Orthorhombic HfTiMn3Ge4 from first principles

This crystal was derived from Hf2Mn3Ge4 (Fmmm) by replacing 50% of the Hf by Zr in an ordered pattern, then replacing Zr by Ti.

Method
VASP relaxed the cell in PBEsol, with PBE PAW potentials (Ti_sv, Mn_pv, Ge_d, Hf_pv), a 500 eV cutoff, Gaussian smearing of 0.1 eV. A copy was also relaxed with the machine-learned potential MACE-MPA-0.

Computing times, on virtual CPUs of a shared AMD EPYC server
Method | k-points | One run
PBEsol (VASP) | 8×8×8 | not given
r2SCAN (VASP) | 8×8×8 | not given
MACE-MPA-0 | n/a | under 1 s on 1 CPU
PBEsol+DMFT (w2dynamics) | 8×8×8 | 12 min on 16 CPUs
One run is the wall time to compute the 9-atom cell from scratch, at fixed geometry with those k-points, plus any analysis of its bands, orbitals and charges, which differs between methods. DMFT's k-points and times are for primitive cells, which can have fewer atoms, and one run covers its bands and all the iterations of its loop.

The formation energy's elemental references include antiferromagnetic fcc Mn. The density of states is a broadened average over interpolated bands, and can be 20% or more from the value at the Fermi level itself. The spins were started parallel, and another order may lie lower.

Properties
Formation energy (eV/atom): PBEsol gives −0.396, MACE-MPA-0 gives −0.318
Spin moment per atom (μB): PBEsol gives 0.54
Volume per atom (Å³): PBEsol gives 14.39, MACE-MPA-0 gives 15.00
Bulk modulus (GPa): MACE-MPA-0 gives 126
Density of states at E_F (states/eV per atom): PBEsol gives 0.49

It has no band gap in PBEsol, and the states at the Fermi level are mainly Mn d. Dynamical mean-field theory (PBEsol+DMFT in w2dynamics; U = 6 eV and J = 0.76 eV on Mn d; U = 3.7 eV and J = 0.57 eV on Ti d) describes the paramagnet at 600 K. Such results depend on U and J. The paramagnet is a bad metal, in which d electrons of Mn scatter too strongly to form quasiparticles, so it has no mass enhancement. It has unscreened d moments of up to 1.9 μB.

Stability
At 0 K, MACE-MPA-0 finds no imaginary vibration in a supercell of 72 atoms.

Structure
The crystal is orthorhombic (Fmm2). Its primitive cell in fractional coordinates:
a, b, c = 7.361, 6.453, 5.013 Å; α, β, γ = 78.78°, 59.3°, 41.91°
Mn 0.9996 0.9996 0.0004
Mn 0.0004 0.0004 0.4996
Mn 0.5004 0.5004 0.9996
Ge 0.3267 0.0029 0.9971
Ge 0.6738 0.0002 0.9998
Ge 0.0029 0.3267 0.6733
Ge 0.0002 0.6738 0.3262
Ti 0.3676 0.3676 0.6324
Hf 0.6283 0.6283 0.3717